Relaxed structures: SiH2Br2

Hydrostatic pressure was applied to SiH2Br2. The atoms and the lattice relaxed at each pressure.

SiH2Br2 (C2/c), relaxed in HSE06+D3 (VASP):
{"group": "C2/c", "cell": {"a": 13.555, "b": 4.771, "c": 16.42, "beta": 110.37}, "sites": [["Br", "8f", 0.0729, 0.2736, 0.6148], ["Br", "8f", 0.1531, 0.2133, 0.3685], ["H", "8f", 0.1771, 0.3018, 0.0349], ["H", "8f", 0.2318, 0.2753, 0.1946], ["Si", "8f", 0.2062, 0.4559, 0.1175]]}

SiH2Br2 (C2/c), relaxed in PBEsol+D3(BJ) (SIESTA) (doubtful: it relaxed to a cell whose proportions differ from the given one's by over 8%):
{"group": "C2/c", "cell": {"a": 13.184, "b": 4.151, "c": 14.89, "beta": 110.47}, "sites": [["Br", "8f", 0.0665, 0.2581, 0.6145], ["Br", "8f", 0.1471, 0.2336, 0.3692], ["H", "8f", 0.1757, 0.2474, 0.0245], ["H", "8f", 0.238, 0.2386, 0.2105], ["Si", "8f", 0.207, 0.4265, 0.1183]]}

SiH2Br2 (C2/c), at 2 GPa, relaxed in HSE06+D3 (VASP):
{"group": "C2/c", "cell": {"a": 12.926, "b": 4.327, "c": 15.0, "beta": 110.63}, "sites": [["Br", "8f", 0.0661, 0.2642, 0.6151], ["Br", "8f", 0.1463, 0.2252, 0.3672], ["H", "8f", 0.1755, 0.2703, 0.0282], ["H", "8f", 0.2351, 0.251, 0.2041], ["Si", "8f", 0.2064, 0.441, 0.1182]]}

SiH2Br2 (C2/c), at 2 GPa, relaxed in rVV10 (our DFT code):
{"group": "C2/c", "cell": {"a": 12.921, "b": 4.245, "c": 14.697, "beta": 111.14}, "sites": [["Br", "8f", 0.0633, 0.2608, 0.6151], ["Br", "8f", 0.1428, 0.2288, 0.3658], ["H", "8f", 0.174, 0.2616, 0.0244], ["H", "8f", 0.2362, 0.2405, 0.2062], ["Si", "8f", 0.2062, 0.4334, 0.1175]]}

SiH2Br2 (C2/c), at 2 GPa, relaxed in r2SCAN+D3(BJ) (our DFT code):
{"group": "C2/c", "cell": {"a": 12.955, "b": 4.227, "c": 14.698, "beta": 111.11}, "sites": [["Br", "8f", 0.0655, 0.2619, 0.6145], ["Br", "8f", 0.1451, 0.2278, 0.3664], ["H", "8f", 0.175, 0.2632, 0.0257], ["H", "8f", 0.236, 0.2446, 0.2059], ["Si", "8f", 0.2065, 0.4374, 0.1178]]}

SiH2Br2 (C2/c), at 2 GPa, relaxed in PBEsol+D3(BJ) (SIESTA) (doubtful: it relaxed to a cell whose proportions differ from the given one's by over 8%):
{"group": "C2/c", "cell": {"a": 12.867, "b": 3.934, "c": 14.212, "beta": 111.15}, "sites": [["Br", "8f", 0.0636, 0.2541, 0.615], ["Br", "8f", 0.1436, 0.2378, 0.3668], ["H", "8f", 0.1731, 0.2303, 0.0184], ["H", "8f", 0.2401, 0.2198, 0.216], ["Si", "8f", 0.2065, 0.4097, 0.1182]]}

SiH2Br2 (C2/c), at 4 GPa, relaxed in HSE06+D3 (VASP):
{"group": "C2/c", "cell": {"a": 12.741, "b": 4.108, "c": 14.421, "beta": 111.22}, "sites": [["Br", "8f", 0.0641, 0.2588, 0.6147], ["Br", "8f", 0.1434, 0.2314, 0.3657], ["H", "8f", 0.1746, 0.255, 0.0241], ["H", "8f", 0.2372, 0.2379, 0.2085], ["Si", "8f", 0.2067, 0.4323, 0.1181]]}

SiH2Br2 (C2/c), at 4 GPa, relaxed in rVV10 (our DFT code):
{"group": "C2/c", "cell": {"a": 12.774, "b": 4.101, "c": 14.273, "beta": 111.47}, "sites": [["Br", "8f", 0.062, 0.2577, 0.6152], ["Br", "8f", 0.1407, 0.2321, 0.3647], ["H", "8f", 0.1731, 0.2506, 0.0214], ["H", "8f", 0.2375, 0.2314, 0.2092], ["Si", "8f", 0.2063, 0.427, 0.1173]]}

SiH2Br2 (C2/c), at 4 GPa, relaxed in r2SCAN+D3(BJ) (our DFT code):
{"group": "C2/c", "cell": {"a": 12.779, "b": 4.067, "c": 14.241, "beta": 111.43}, "sites": [["Br", "8f", 0.0636, 0.2585, 0.6149], ["Br", "8f", 0.143, 0.2319, 0.3653], ["H", "8f", 0.1737, 0.2517, 0.0224], ["H", "8f", 0.2373, 0.2341, 0.2091], ["Si", "8f", 0.2063, 0.4304, 0.1176]]}

SiH2Br2 (C2/c), at 4 GPa, relaxed in PBEsol+D3(BJ) (SIESTA):
{"group": "C2/c", "cell": {"a": 12.679, "b": 3.807, "c": 13.876, "beta": 111.61}, "sites": [["Br", "8f", 0.0622, 0.2506, 0.6149], ["Br", "8f", 0.1419, 0.242, 0.3652], ["H", "8f", 0.1714, 0.221, 0.0143], ["H", "8f", 0.2417, 0.2111, 0.2195], ["Si", "8f", 0.2062, 0.3968, 0.1178]]}

SiH2Br2 (C2/c), at 6 GPa, relaxed in HSE06+D3 (VASP):
{"group": "C2/c", "cell": {"a": 12.617, "b": 3.964, "c": 14.044, "beta": 111.52}, "sites": [["Br", "8f", 0.0628, 0.2559, 0.6148], ["Br", "8f", 0.1419, 0.2352, 0.3648], ["H", "8f", 0.1736, 0.2439, 0.0211], ["H", "8f", 0.2384, 0.2282, 0.2115], ["Si", "8f", 0.2066, 0.4247, 0.1179]]}

SiH2Br2 (C2/c), at 6 GPa, relaxed in rVV10 (our DFT code):
{"group": "C2/c", "cell": {"a": 12.67, "b": 3.996, "c": 13.978, "beta": 111.69}, "sites": [["Br", "8f", 0.0609, 0.2555, 0.6154], ["Br", "8f", 0.1396, 0.2349, 0.3639], ["H", "8f", 0.1722, 0.2423, 0.0191], ["H", "8f", 0.2384, 0.2248, 0.2115], ["Si", "8f", 0.2061, 0.4219, 0.1172]]}

SiH2Br2 (C2/c), at 6 GPa, relaxed in r2SCAN+D3(BJ) (our DFT code):
{"group": "C2/c", "cell": {"a": 12.649, "b": 3.959, "c": 13.929, "beta": 111.7}, "sites": [["Br", "8f", 0.0624, 0.256, 0.6149], ["Br", "8f", 0.1413, 0.2348, 0.3643], ["H", "8f", 0.173, 0.2432, 0.02], ["H", "8f", 0.2383, 0.2267, 0.2115], ["Si", "8f", 0.2064, 0.4249, 0.1175]]}

SiH2Br2 (C2/c), at 6 GPa, relaxed in PBEsol+D3(BJ) (SIESTA):
{"group": "C2/c", "cell": {"a": 12.529, "b": 3.713, "c": 13.653, "beta": 111.89}, "sites": [["Br", "8f", 0.0614, 0.2476, 0.6147], ["Br", "8f", 0.1409, 0.2455, 0.3641], ["H", "8f", 0.1703, 0.2149, 0.0109], ["H", "8f", 0.243, 0.2068, 0.2227], ["Si", "8f", 0.206, 0.3839, 0.1175]]}
